Computed properties of Ta3SnGe5 (C2)

Ta3SnGe5 was built from VGe2 (P6222) by replacing 16.7% of the Ge by Sn in an ordered pattern, then replacing V by Ta.

We optimised the atoms and lattice with plane-wave r2SCAN in our DFT code, keeping the symmetry. We then ran RPA@r2SCAN (VASP) on the result. For comparison we relaxed it with the hybrid HSE06 (our DFT code) and PBEsol (our DFT code).

Computing times, on virtual CPUs of a shared AMD EPYC server
Method | k-points | One run
r2SCAN (our DFT code) | 7×7×5 | 2.6 min on 1 CPU
r2SCAN (GPAW) | 7×7×5 | not given
PBEsol (our DFT code) | 7×7×5 | 84 s on 1 CPU
r2SCAN+D3(BJ)-ATM (our DFT code) | 7×7×5 | 3.9 min on 2 CPUs
HISS+SOC (our DFT code) | 7×7×5 | 11 min on 16 CPUs
HSE06 (our DFT code) | 7×7×5 | 2.1 min on 8 CPUs
RPA@r2SCAN (VASP) | n/a | not given
One run is the wall time to compute the 9-atom cell from scratch, at fixed geometry with those k-points, plus any analysis of its bands, orbitals and charges, which differs between methods. The RPA's time for a cell covers about twenty starts of its program, on the primitive cell and several k-meshes, which count as one run.

The RPA's numerical error is about 5 meV per atom in a crystal with a clear gap and 15 in one without, or at times three times that, so it doesn't resolve smaller differences. HSE06 tends to make a metal's bands too wide and its moments too large, so a GGA is often nearer to measurement. The density of states is a broadened average over interpolated bands, and can be 20% or more from the value at the Fermi level itself.

The crystal is monoclinic (C2). Its primitive cell in POSCAR format:
Ta3SnGe5
1.0
5.0416 0 0.018
-2.5208 4.3824 -0.009
0.0246 0 6.8526
Ta Sn Ge
3 1 5
Direct
0.5022 0.0045 0
0.5125 0.5062 0.3456
0.9937 0.5062 0.6544
0.1664 0.3327 0
0.8269 0.1531 0.34
0.6723 0.8386 0.6701
0.8335 0.667 0
0.1663 0.8386 0.3299
0.3262 0.1531 0.66

Property | r2SCAN | HSE06 | PBEsol | RPA@r2SCAN
Formation energy (eV/atom) | −0.108 | −0.192 | −0.234 | −0.171
Volume per atom (Å³) | 16.82 | 16.73 | 16.58 | n/a
Density of states at E_F (states/eV per atom) | 0.35 | 0.31 | 0.38 | n/a

It has no band gap in r2SCAN, and the states at the Fermi level are mainly Ta d. It has none in HISS+SOC or HSE06 either.

At 0 K, the machine-learned potential MACE-MPA-0 finds no imaginary vibration in a supercell of 72 atoms.